Relaxed structures: Ni2Sn3

One point defect at a time was put into Ni2Sn3: Ni vacancy; Sn vacancy (10-fold site). The perfect cell has 30 atoms. Its lattice was held, and the atoms relaxed.

Ni2Sn3 (P63/mmc), relaxed in PBEsol:
{"group": "P6_3/mmc", "cell": {"a": 4.148, "c": 12.352}, "sites": [["Ni", "4f", "1/3", "2/3", 0.6488], ["Sn", "2b", 0, 0, 0.25], ["Sn", "4f", "1/3", "2/3", 0.0727]]}

Ni2Sn3 (P63/mmc), relaxed in r2SCAN+SOC:
{"group": "P6_3/mmc", "cell": {"a": 4.165, "c": 12.416}, "sites": [["Ni", "4f", "1/3", "2/3", 0.6486], ["Sn", "2b", 0, 0, 0.25], ["Sn", "4f", "1/3", "2/3", 0.0723]]}

A neutral Ni vacancy in Ni2Sn3 (P63/mmc), 30-atom cell, relaxed in r2SCAN:
{"group": "P31m", "cell": {"a": 7.216, "c": 12.417}, "sites": [["Ni", "1a", 0, 0, 0.3477], ["Ni", "2b", "1/3", "2/3", 0.148], ["Ni", "2b", "1/3", "2/3", 0.353], ["Ni", "3c", 0, 0.3335, 0.6478], ["Ni", "3c", 0, 0.3338, 0.8504], ["Sn", "1a", 0, 0, 0.5727], ["Sn", "1a", 0, 0, 0.9286], ["Sn", "2b", "1/3", "2/3", 0.5715], ["Sn", "2b", "1/3", "2/3", 0.9281], ["Sn", "3c", 0, 0.3253, 0.073], ["Sn", "3c", 0, 0.3316, 0.4264], ["Sn", "3c", 0, 0.6659, 0.2528], ["Sn", "3c", 0, 0.667, 0.75]]}

A neutral Ni vacancy in Ni2Sn3 (P63/mmc), 30-atom cell, relaxed in PBEsol:
{"group": "P31m", "cell": {"a": 7.185, "c": 12.352}, "sites": [["Ni", "1a", 0, 0, 0.3464], ["Ni", "2b", "1/3", "2/3", 0.1481], ["Ni", "2b", "1/3", "2/3", 0.3527], ["Ni", "3c", 0, 0.3332, 0.648], ["Ni", "3c", 0, 0.3343, 0.8503], ["Sn", "1a", 0, 0, 0.573], ["Sn", "1a", 0, 0, 0.9261], ["Sn", "2b", "1/3", "2/3", 0.5718], ["Sn", "2b", "1/3", "2/3", 0.9289], ["Sn", "3c", 0, 0.3219, 0.0743], ["Sn", "3c", 0, 0.3312, 0.426], ["Sn", "3c", 0, 0.6655, 0.2522], ["Sn", "3c", 0, 0.6663, 0.7501]]}

A neutral Ni vacancy in Ni2Sn3 (P63/mmc), 30-atom cell, relaxed in r2SCAN+SOC:
{"group": "P31m", "cell": {"a": 7.214, "c": 12.416}, "sites": [["Ni", "1a", 0, 0, 0.3476], ["Ni", "2b", "1/3", "2/3", 0.148], ["Ni", "2b", "1/3", "2/3", 0.353], ["Ni", "3c", 0, 0.3335, 0.6478], ["Ni", "3c", 0, 0.3337, 0.8504], ["Sn", "1a", 0, 0, 0.5727], ["Sn", "1a", 0, 0, 0.9287], ["Sn", "2b", "1/3", "2/3", 0.5714], ["Sn", "2b", "1/3", "2/3", 0.9281], ["Sn", "3c", 0, 0.3253, 0.073], ["Sn", "3c", 0, 0.3316, 0.4264], ["Sn", "3c", 0, 0.6659, 0.2528], ["Sn", "3c", 0, 0.667, 0.75]]}

A neutral Sn vacancy (10-fold site) in Ni2Sn3 (P63/mmc), 30-atom cell, relaxed in r2SCAN:
{"group": "P31m", "cell": {"a": 7.216, "c": 12.417}, "sites": [["Ni", "1a", 0, 0, 0.145], ["Ni", "1a", 0, 0, 0.3404], ["Ni", "2b", "1/3", "2/3", 0.1496], ["Ni", "2b", "1/3", "2/3", 0.3539], ["Ni", "3c", 0, 0.3337, 0.8493], ["Ni", "3c", 0, 0.3456, 0.6503], ["Sn", "1a", 0, 0, 0.9275], ["Sn", "2b", "1/3", "2/3", 0.5682], ["Sn", "2b", "1/3", "2/3", 0.9231], ["Sn", "3c", 0, 0.3069, 0.4383], ["Sn", "3c", 0, 0.3347, 0.0715], ["Sn", "3c", 0, 0.6594, 0.2542], ["Sn", "3c", 0, 0.6776, 0.7447]]}

A neutral Sn vacancy (10-fold site) in Ni2Sn3 (P63/mmc), 30-atom cell, relaxed in PBEsol:
{"group": "P31m", "cell": {"a": 7.185, "c": 12.352}, "sites": [["Ni", "1a", 0, 0, 0.1445], ["Ni", "1a", 0, 0, 0.3392], ["Ni", "2b", "1/3", "2/3", 0.1502], ["Ni", "2b", "1/3", "2/3", 0.3545], ["Ni", "3c", 0, 0.3338, 0.8493], ["Ni", "3c", 0, 0.345, 0.6505], ["Sn", "1a", 0, 0, 0.9273], ["Sn", "2b", "1/3", "2/3", 0.5688], ["Sn", "2b", "1/3", "2/3", 0.9224], ["Sn", "3c", 0, 0.3055, 0.4385], ["Sn", "3c", 0, 0.3352, 0.0719], ["Sn", "3c", 0, 0.659, 0.2543], ["Sn", "3c", 0, 0.6787, 0.7436]]}

A neutral Sn vacancy (10-fold site) in Ni2Sn3 (P63/mmc), 30-atom cell, relaxed in r2SCAN+SOC:
{"group": "P31m", "cell": {"a": 7.214, "c": 12.416}, "sites": [["Ni", "1a", 0, 0, 0.145], ["Ni", "1a", 0, 0, 0.3404], ["Ni", "2b", "1/3", "2/3", 0.1496], ["Ni", "2b", "1/3", "2/3", 0.3539], ["Ni", "3c", 0, 0.3337, 0.8493], ["Ni", "3c", 0, 0.3456, 0.6503], ["Sn", "1a", 0, 0, 0.9275], ["Sn", "2b", "1/3", "2/3", 0.5682], ["Sn", "2b", "1/3", "2/3", 0.9232], ["Sn", "3c", 0, 0.3069, 0.4383], ["Sn", "3c", 0, 0.3347, 0.0715], ["Sn", "3c", 0, 0.6595, 0.2541], ["Sn", "3c", 0, 0.6776, 0.7447]]}
